Nb4BCTe2 (P-3m1)

Nb4BCTe2 was modelled from Nb4BCS2 (P-3m1; itself made from Nb2SC by substitution) by replacing S by Te.

How was it computed?
The geometry is from PBEsol (GPAW, 800 eV cutoff) under symmetry constraints. Values from the machine-learned potential SevenNet-0 and PBE (Quantum ESPRESSO) follow a separate relaxation.

Computing times, on virtual CPUs of a shared server
Method | k-points | One run
PBEsol (GPAW) | 13×13×3 | 2 min on 8 CPUs
PBE (Quantum ESPRESSO) | 13×13×3 | not given
r2SCAN (VASP) | 13×13×3 | not given
SevenNet-0 | n/a | 1 s on 1 CPU
One run is the wall time to compute the 8-atom cell from scratch, at fixed geometry with those k-points, plus any analysis of its bands, orbitals and charges, which differs between methods.

The density of states is a broadened average over interpolated bands, and can be 20% or more from the value at the Fermi level itself. The formation energy's elemental references include diamond-cubic C.

Where are the atoms?
The crystal is trigonal (P-3m1). Its primitive cell in extended XYZ format, in Å:
8
Lattice="3.4292 0 0 -1.7146 2.9698 0 0 0 12.6112" pbc="T T T"
B 0 0 6.306
C 0 0 0
Te 0 1.98 9.482
Te 1.715 0.99 3.129
Nb 1.715 0.99 11.59
Nb 0 1.98 5.184
Nb 0 1.98 1.021
Nb 1.715 0.99 7.427

What does the calculation predict?
Formation energy (eV/atom): PBEsol gives −0.518, SevenNet-0 gives −0.547, PBE gives −0.453
Volume per atom (Å³): PBEsol gives 16.05, SevenNet-0 gives 16.78, PBE gives 16.73
Bulk modulus (GPa): SevenNet-0 gives 146
Density of states at E_F (states/eV per atom): PBEsol gives 0.52, PBE gives 0.49

It has no band gap in PBEsol, and the states at the Fermi level are mainly Nb d.

What is known of its stability?
At 0 K, SevenNet-0 finds it unstable, with imaginary vibration at the zone centre (down to 238i cm⁻¹).